Crystal record: Hf8Al3Ga (P422)

Hf8Al3Ga was built from Hf2Ga (I4/mcm) by replacing 75% of the Ga by Al in an ordered pattern.

How was it computed?
Structure relaxed by PBE in the program VASP. Relaxed separately: the machine-learned potential SevenNet-l3i5.

Computing times, on virtual CPUs of a shared server
Method | k-points | One run
PBE (VASP) | 6×5×5 | 3.3 min on 1 CPU
SevenNet-l3i5 | n/a | 1.1 s on 1 CPU
One run is the wall time to compute the 12-atom cell from scratch, at fixed geometry with those k-points, plus any analysis of its bands, orbitals and charges, which differs between methods.

The density of states is a broadened average over interpolated bands, and can be 20% or more from the value at the Fermi level itself.

Where are the atoms?
The crystal is tetragonal (P422). Its primitive cell in POSCAR format:
Hf8Al3Ga
1.0
0 0 -5.2634
0 6.7935 0
6.7935 0 0
Ga Al Hf
1 3 8
Direct
0.25 0 0
0.75 0.5 0.5
0.75 0 0
0.25 0.5 0.5
0.9998 0.1512 0.6531
0.5002 0.6531 0.1512
0.5002 0.1512 0.3469
0.9998 0.6531 0.8488
0.9998 0.3469 0.1512
0.5002 0.8488 0.6531
0.5002 0.3469 0.8488
0.9998 0.8488 0.3469

What does the calculation predict?
Property | Method and value
Formation energy (eV/atom) | PBE gives −0.301, SevenNet-l3i5 gives −0.316
Volume per atom (Å³) | PBE gives 20.24, SevenNet-l3i5 gives 20.23
Bulk modulus (GPa) | SevenNet-l3i5 gives 113
Density of states within 0.4 eV of E_F (states/eV per atom) | PBE gives 0.98

It has no band gap in PBE, and the states at the Fermi level are mainly Hf d.

What is known of its stability?
At 0 K, SevenNet-l3i5 finds no imaginary vibration in a supercell of 24 atoms.